Tetragonal Au4BC from first principles

This crystal was derived from Pd2B (Pnnm) by replacing Pd by Ag, then replacing 50% of the B by C in an ordered pattern, then replacing Ag by Au.

We optimised the atoms and lattice with plane-wave PBEsol in our DFT code, keeping the symmetry. For comparison we relaxed it with the hybrid HSE06 (our DFT code) and the machine-learned potential PET-OMat-S.

Computing times, on virtual CPUs of a shared AMD EPYC server
Method | k-points | One run
PBEsol (our DFT code) | 10×10×7 | 32 s on 1 CPU
r2SCAN (our DFT code) | 10×10×7 | 23 s on 1 CPU
OFR2 (VASP) | 10×10×7 | not given
HISS (our DFT code) | 8×8×6 | 38 s on 4 CPUs
HSE06 (our DFT code) | 8×8×6 | 33 s on 4 CPUs
PET-OMat-S | n/a | under 1 s on 1 CPU
One run is the wall time to compute the 6-atom cell from scratch, at fixed geometry with those k-points, plus any analysis of its bands, orbitals and charges, which differs between methods.

A machine-learned potential finds that this structure, once disturbed, distorts and gains at least 366 meV per atom. The formation energy's elemental references include diamond-cubic C. HSE06 tends to make a metal's bands too wide and its moments too large, so a GGA is often nearer to measurement. The density of states is a broadened average over interpolated bands, and can be 20% or more from the value at the Fermi level itself.

The crystal is tetragonal (P4/mmm). Its primitive cell in JSON:
{"lattice_angstrom": [[2.7994, -1.9794, 1.9794], [2.7994, 1.9794, -1.9794], [0.0, 3.9655, 3.9655]], "species": ["C", "B", "Au", "Au", "Au", "Au"], "fractional": [[0.0, 0.0, 0.0], [0.5, 0.5, 0.5], [0.0, 0.5, 0.2547], [0.5, 0.0, 0.7453], [0.0, 0.5, 0.7453], [0.5, 0.0, 0.2547]]}

Property | Method and value
Formation energy (eV/atom) | PBEsol gives 1.104, HSE06 gives 1.288, PET-OMat-S gives 1.097
Volume per atom (Å³) | PBEsol gives 14.65, HSE06 gives 14.96, PET-OMat-S gives 15.39
Density of states at E_F (states/eV per atom) | PBEsol gives 0.55, HSE06 gives 0.43
Highest phonon at Γ (cm⁻¹) | PBEsol gives 234, HSE06 gives 235, PET-OMat-S gives 167

It has no band gap in PBEsol. It has none in HISS or HSE06 either.

At 0 K, PBEsol finds it unstable, with imaginary vibration at the zone centre (down to 199i cm⁻¹). In PBEsol it is unstable against its elements.